Relaxed structures: K2TiRuO6

One point defect at a time was put into K2TiRuO6: K vacancy; Ru-on-Ti antisite. The perfect cell has 40 atoms. Its lattice was held, and the atoms relaxed.

K2TiRuO6 (Fm-3m), relaxed in PBEsol:
{"group": "Fm-3m", "cell": {"a": 7.727}, "sites": [["K", "8c", 0.25, 0.25, 0.25], ["O", "24e", 0, 0, 0.2534], ["Ru", "4b", 0, 0, 0.5], ["Ti", "4a", 0, 0, 0]]}

K2TiRuO6 (Fm-3m), relaxed in r2SCAN+rVV10:
{"group": "Fm-3m", "cell": {"a": 7.732}, "sites": [["K", "8c", 0.25, 0.25, 0.25], ["O", "24e", 0, 0, 0.2533], ["Ru", "4b", 0, 0, 0.5], ["Ti", "4a", 0, 0, 0]]}

A neutral K vacancy in K2TiRuO6 (Fm-3m), 40-atom cell, relaxed in r2SCAN:
{"group": "P-43m", "cell": {"a": 7.753}, "sites": [["K", "1a", 0, 0, 0], ["K", "3c", 0, 0.5, 0.5], ["K", "3d", 0, 0, 0.5], ["O", "12i", 0.004, 0.251, 0.251], ["O", "12i", 0.2501, 0.2501, 0.4957], ["Ru", "4e", 0.2515, 0.2515, 0.2515], ["Ti", "4e", 0.2531, 0.2531, 0.7469]]}

A neutral K vacancy in K2TiRuO6 (Fm-3m), 40-atom cell, relaxed in PBEsol:
{"group": "P-43m", "cell": {"a": 7.727}, "sites": [["K", "1a", 0, 0, 0], ["K", "3c", 0, 0.5, 0.5], ["K", "3d", 0, 0, 0.5], ["O", "12i", 0.0038, 0.251, 0.251], ["O", "12i", 0.2501, 0.2501, 0.496], ["Ru", "4e", 0.2519, 0.2519, 0.2519], ["Ti", "4e", 0.2521, 0.2521, 0.7479]]}

A neutral K vacancy in K2TiRuO6 (Fm-3m), 40-atom cell, relaxed in r2SCAN+rVV10:
{"group": "P-43m", "cell": {"a": 7.732}, "sites": [["K", "1a", 0, 0, 0], ["K", "3c", 0, 0.5, 0.5], ["K", "3d", 0, 0, 0.5], ["O", "12i", 0.0038, 0.2509, 0.2509], ["O", "12i", 0.25, 0.25, 0.4959], ["Ru", "4e", 0.2514, 0.2514, 0.2514], ["Ti", "4e", 0.2532, 0.2532, 0.7468]]}

A neutral Ru-on-Ti antisite in K2TiRuO6 (Fm-3m), 40-atom cell, relaxed in r2SCAN:
{"group": "Pm-3m", "cell": {"a": 7.753}, "sites": [["K", "8g", 0.251, 0.251, 0.251], ["O", "6e", 0, 0, 0.2523], ["O", "6f", 0.2537, 0.5, 0.5], ["O", "12h", 0, 0.2476, 0.5], ["Ru", "1a", 0, 0, 0], ["Ru", "1b", 0.5, 0.5, 0.5], ["Ru", "3d", 0, 0, 0.5], ["Ti", "3c", 0, 0.5, 0.5]]}

A neutral Ru-on-Ti antisite in K2TiRuO6 (Fm-3m), 40-atom cell, relaxed in PBEsol:
{"group": "Pm-3m", "cell": {"a": 7.727}, "sites": [["K", "8g", 0.2513, 0.2513, 0.2513], ["O", "6e", 0, 0, 0.2518], ["O", "6f", 0.2535, 0.5, 0.5], ["O", "12h", 0, 0.2476, 0.5], ["Ru", "1a", 0, 0, 0], ["Ru", "1b", 0.5, 0.5, 0.5], ["Ru", "3d", 0, 0, 0.5], ["Ti", "3c", 0, 0.5, 0.5]]}

A neutral Ru-on-Ti antisite in K2TiRuO6 (Fm-3m), 40-atom cell, relaxed in r2SCAN+rVV10:
{"group": "Pm-3m", "cell": {"a": 7.732}, "sites": [["K", "8g", 0.2509, 0.2509, 0.2509], ["O", "6e", 0, 0, 0.2522], ["O", "6f", 0.2536, 0.5, 0.5], ["O", "12h", 0, 0.2477, 0.5], ["Ru", "1a", 0, 0, 0], ["Ru", "1b", 0.5, 0.5, 0.5], ["Ru", "3d", 0, 0, 0.5], ["Ti", "3c", 0, 0.5, 0.5]]}
